Relaxed structures: Mn2Fe3

The outermost plane of Mn on both faces of a (001) film of Mn2Fe3 was replaced by Ti, Co or Pd. The film has 15 atoms in its cell. They relaxed, at the in-plane lattice that an earlier step gave it.

A (001) film of Mn2Fe3, about 13 Å thick ({310} on the underlying cubic axes), spin-polarized, relaxed in PBEsol:
15
Lattice="4.5835 0.0001 0 -0.8396 2.6441 0 0 0 25.4175" pbc="T T F"
Mn 0.906 1.743 6.501
Fe 3.316 2.508 7.42
Fe 2.12 0.673 8.32
Fe 0.001 1.456 9.152
Mn 2.47 2.24 10.083
Mn 1.233 0.391 10.906
Fe 3.73 1.184 11.828
Fe 1.64 1.976 12.709
Fe 0.39 0.124 13.589
Mn 2.888 0.917 14.512
Mn 0.811 1.713 15.335
Fe 3.279 2.497 16.266
Fe 2 0.635 17.097
Fe -0.035 1.444 17.998
Mn 2.375 2.209 18.917

A (001) film of Mn2Fe3, about 13 Å thick ({310} on the underlying cubic axes), with Ti for the outermost Mn, spin-polarized, relaxed in PBEsol (doubtful):
15
Lattice="4.5835 0.0001 0 -0.8396 2.6441 0 0 0 25.4163" pbc="T T F"
Ti 0.872 1.732 6.515
Fe 3.332 2.514 7.394
Fe 2.1 0.667 8.311
Fe -0.021 1.449 9.165
Mn 2.473 2.241 10.097
Mn 1.233 0.391 10.913
Fe 3.727 1.183 11.832
Fe 1.64 1.976 12.708
Fe 0.393 0.125 13.585
Mn 2.888 0.917 14.503
Mn 0.808 1.712 15.319
Fe 3.302 2.504 16.251
Fe 2.02 0.641 17.105
Fe -0.052 1.439 18.022
Ti 2.408 2.22 18.902

A (001) film of Mn2Fe3, about 13 Å thick ({310} on the underlying cubic axes), with Co for the outermost Mn, spin-polarized, relaxed in PBEsol:
15
Lattice="4.5835 0.0001 0 -0.8396 2.6441 0 0 0 25.4163" pbc="T T F"
Co 0.94 1.754 6.618
Fe 3.372 2.526 7.318
Fe 2.115 0.671 8.299
Fe -0.011 1.452 9.153
Mn 2.479 2.242 10.093
Mn 1.23 0.391 10.915
Fe 3.728 1.184 11.828
Fe 1.64 1.976 12.708
Fe 0.392 0.125 13.589
Mn 2.89 0.918 14.502
Mn 0.802 1.71 15.324
Fe 3.292 2.501 16.263
Fe 2.006 0.637 17.118
Fe -0.091 1.426 18.099
Co 2.341 2.199 18.798

A (001) film of Mn2Fe3, about 13 Å thick ({310} on the underlying cubic axes), with Pd for the outermost Mn, spin-polarized, relaxed in PBEsol:
15
Lattice="4.5835 0.0001 0 -0.8396 2.6441 0 0 0 25.4163" pbc="T T F"
Pd 0.993 1.771 6.297
Fe 3.357 2.521 7.361
Fe 2.109 0.67 8.284
Fe -0.008 1.453 9.161
Mn 2.478 2.242 10.095
Mn 1.23 0.39 10.919
Fe 3.726 1.183 11.828
Fe 1.64 1.976 12.708
Fe 0.394 0.125 13.588
Mn 2.891 0.918 14.497
Mn 0.802 1.71 15.321
Fe 3.289 2.5 16.255
Fe 2.012 0.639 17.132
Fe -0.076 1.431 18.055
Pd 2.287 2.182 19.119
